Computed properties of Lu3S4 (I-43d)

This crystal was derived from La3S4 (I-43d) by replacing La by Lu.

The geometry is from PBEsol (our DFT code, 420 eV cutoff) under symmetry constraints. Values from the machine-learned potential MACE-MPA-0 follow a separate relaxation.

Computing times, on virtual CPUs of a shared AMD EPYC server
Method | k-points | One run
PBEsol (our DFT code) | 6×6×6 | 64 s on 2 CPUs
r2SCAN (VASP) | 6×6×6 | not given
TM (VASP) | 6×6×6 | not given
HSE06 (our DFT code) | 3×3×3 | 86 s on 2 CPUs
HISS (our DFT code) | 3×3×3 | 1.8 min on 2 CPUs
MACE-MPA-0 | n/a | under 1 s on 1 CPU
One run is the wall time to compute the 14-atom cell from scratch, at fixed geometry with those k-points, plus any analysis of its bands, orbitals and charges, which differs between methods.

A machine-learned potential finds that this structure, once disturbed, distorts and gains at least 47 meV per atom. PBEsol: This metal's shear constants change too much with the k-mesh or smearing to give. The formation energy's elemental references include the S8 molecule. The density of states is a broadened average over interpolated bands, and can be 20% or more from the value at the Fermi level itself.

The crystal is cubic (I-43d). Its primitive cell in extended XYZ format, in Å:
14
Lattice="-4.0143 4.0143 4.0143 4.0143 -4.0143 4.0143 4.0143 4.0143 -4.0143" pbc="T T T"
S 1.439 -1.439 2.575
S 4.582 -0.568 0.568
S 1.439 1.439 1.439
S 0.568 4.582 -0.568
S 2.575 1.439 -1.439
S -0.568 0.568 4.582
S -1.439 2.575 1.439
S 3.446 3.446 3.446
Lu 4.014 2.007 1.004
Lu 2.007 1.004 4.014
Lu 4.014 -2.007 3.011
Lu -2.007 3.011 4.014
Lu 3.011 4.014 -2.007
Lu 1.004 4.014 2.007

Formation energy (eV/atom): PBEsol gives −1.966, MACE-MPA-0 gives −1.934
Volume per atom (Å³): PBEsol gives 18.48, MACE-MPA-0 gives 19.30
Bulk modulus (GPa): MACE-MPA-0 gives 80
Density of states within 0.4 eV of E_F (states/eV per atom): PBEsol gives 0.53

It has no band gap in PBEsol, and the states at the Fermi level are mainly Lu d.

At 0 K, MACE-MPA-0 finds no imaginary vibration at the zone centre.